Relaxed structures: Hg2Cd6S7Se

In Hg2Cd6S7Se, every Cd atom was replaced by Mg, Mn or Zn. Each began in the structure of Hg2Cd6S7Se, and the atoms and the lattice relaxed within its symmetry.

Hg2Mg6S7Se (P3m1), relaxed in PBEsol (VASP):
{"group": "P3m1", "cell": {"a": 4.089, "c": 26.166}, "sites": [["Hg", "1a", 0, 0, 0.3772], ["Hg", "1a", 0, 0, 0.8711], ["Mg", "1a", 0, 0, 0.1277], ["Mg", "1a", 0, 0, 0.6219], ["Mg", "1c", "2/3", "1/3", 0.0066], ["Mg", "1c", "2/3", "1/3", 0.2482], ["Mg", "1c", "2/3", "1/3", 0.501], ["Mg", "1c", "2/3", "1/3", 0.7425], ["S", "1a", 0, 0, 0.2212], ["S", "1a", 0, 0, 0.4746], ["S", "1a", 0, 0, 0.7155], ["S", "1c", "2/3", "1/3", 0.1003], ["S", "1c", "2/3", "1/3", 0.3423], ["S", "1c", "2/3", "1/3", 0.5946], ["S", "1c", "2/3", "1/3", 0.8366], ["Se", "1a", 0, 0, 0.9725]]}

Hg2Mn6S7Se (P3m1), spin-polarized, not the ground state, relaxed in PBEsol (VASP):
{"group": "P3m1", "cell": {"a": 4.022, "c": 25.855}, "sites": [["Hg", "1a", 0, 0, 0.3779], ["Hg", "1a", 0, 0, 0.8717], ["Mn", "1a", 0, 0, 0.1281], ["Mn", "1a", 0, 0, 0.6218], ["Mn", "1c", "2/3", "1/3", 0.0091], ["Mn", "1c", "2/3", "1/3", 0.2475], ["Mn", "1c", "2/3", "1/3", 0.5021], ["Mn", "1c", "2/3", "1/3", 0.7414], ["S", "1a", 0, 0, 0.221], ["S", "1a", 0, 0, 0.4762], ["S", "1a", 0, 0, 0.7149], ["S", "1c", "2/3", "1/3", 0.1012], ["S", "1c", "2/3", "1/3", 0.339], ["S", "1c", "2/3", "1/3", 0.5952], ["S", "1c", "2/3", "1/3", 0.8329], ["Se", "1a", 0, 0, 0.9739]]}

Hg2Zn6S7Se (P3m1), relaxed in r2SCAN (VASP):
{"group": "P3m1", "cell": {"a": 3.907, "c": 25.979}, "sites": [["Hg", "1a", 0, 0, 0.3796], ["Hg", "1a", 0, 0, 0.8748], ["S", "1a", 0, 0, 0.2182], ["S", "1a", 0, 0, 0.4766], ["S", "1a", 0, 0, 0.7133], ["S", "1c", "2/3", "1/3", 0.0995], ["S", "1c", "2/3", "1/3", 0.3358], ["S", "1c", "2/3", "1/3", 0.5947], ["S", "1c", "2/3", "1/3", 0.8309], ["Se", "1a", 0, 0, 0.9757], ["Zn", "1a", 0, 0, 0.1285], ["Zn", "1a", 0, 0, 0.6235], ["Zn", "1c", "2/3", "1/3", 0.01], ["Zn", "1c", "2/3", "1/3", 0.2465], ["Zn", "1c", "2/3", "1/3", 0.5049], ["Zn", "1c", "2/3", "1/3", 0.7416]]}

Hg2Zn6S7Se (P3m1), relaxed in PBEsol (VASP):
{"group": "P3m1", "cell": {"a": 3.888, "c": 25.791}, "sites": [["Hg", "1a", 0, 0, 0.3795], ["Hg", "1a", 0, 0, 0.8745], ["S", "1a", 0, 0, 0.2184], ["S", "1a", 0, 0, 0.4765], ["S", "1a", 0, 0, 0.7134], ["S", "1c", "2/3", "1/3", 0.0997], ["S", "1c", "2/3", "1/3", 0.3361], ["S", "1c", "2/3", "1/3", 0.5948], ["S", "1c", "2/3", "1/3", 0.8312], ["Se", "1a", 0, 0, 0.9754], ["Zn", "1a", 0, 0, 0.1283], ["Zn", "1a", 0, 0, 0.6234], ["Zn", "1c", "2/3", "1/3", 0.01], ["Zn", "1c", "2/3", "1/3", 0.2465], ["Zn", "1c", "2/3", "1/3", 0.5047], ["Zn", "1c", "2/3", "1/3", 0.7416]]}

Hg2Mg6S7Se (P3m1), held on the lattice of Hg2Cd6S7Se, relaxed in r2SCAN (VASP):
{"group": "P3m1", "cell": {"a": 4.201, "c": 27.33}, "sites": [["Hg", "1a", 0, 0, 0.3773], ["Hg", "1a", 0, 0, 0.8719], ["Mg", "1a", 0, 0, 0.1279], ["Mg", "1a", 0, 0, 0.6228], ["Mg", "1c", "2/3", "1/3", 0.0066], ["Mg", "1c", "2/3", "1/3", 0.2487], ["Mg", "1c", "2/3", "1/3", 0.5018], ["Mg", "1c", "2/3", "1/3", 0.7435], ["S", "1a", 0, 0, 0.2202], ["S", "1a", 0, 0, 0.4741], ["S", "1a", 0, 0, 0.7151], ["S", "1c", "2/3", "1/3", 0.0992], ["S", "1c", "2/3", "1/3", 0.3415], ["S", "1c", "2/3", "1/3", 0.5942], ["S", "1c", "2/3", "1/3", 0.8364], ["Se", "1a", 0, 0, 0.9728]]}

Hg2Mg6S7Se (P3m1), held on the lattice of Hg2Cd6S7Se, relaxed in PBEsol (VASP):
{"group": "P3m1", "cell": {"a": 4.164, "c": 27.109}, "sites": [["Hg", "1a", 0, 0, 0.3773], ["Hg", "1a", 0, 0, 0.8716], ["Mg", "1a", 0, 0, 0.1281], ["Mg", "1a", 0, 0, 0.6226], ["Mg", "1c", "2/3", "1/3", 0.0064], ["Mg", "1c", "2/3", "1/3", 0.2492], ["Mg", "1c", "2/3", "1/3", 0.5012], ["Mg", "1c", "2/3", "1/3", 0.7438], ["S", "1a", 0, 0, 0.2207], ["S", "1a", 0, 0, 0.4734], ["S", "1a", 0, 0, 0.7152], ["S", "1c", "2/3", "1/3", 0.0993], ["S", "1c", "2/3", "1/3", 0.3425], ["S", "1c", "2/3", "1/3", 0.5939], ["S", "1c", "2/3", "1/3", 0.8371], ["Se", "1a", 0, 0, 0.9718]]}
